Relaxed structures: RuNiSi2

In RuNiSi2, every Si atom was replaced by Al or Ge. Each began in the structure of RuNiSi2, and the atoms and the lattice relaxed within its symmetry.

RuNiAl2 (P4/mmm), held on the lattice of RuNiSi2, relaxed in PBEsol (VASP):
{"group": "P4/mmm", "cell": {"a": 2.908, "c": 5.526}, "sites": [["Al", "2g", 0, 0, 0.2464], ["Ni", "1c", 0.5, 0.5, 0], ["Ru", "1d", 0.5, 0.5, 0.5]]}
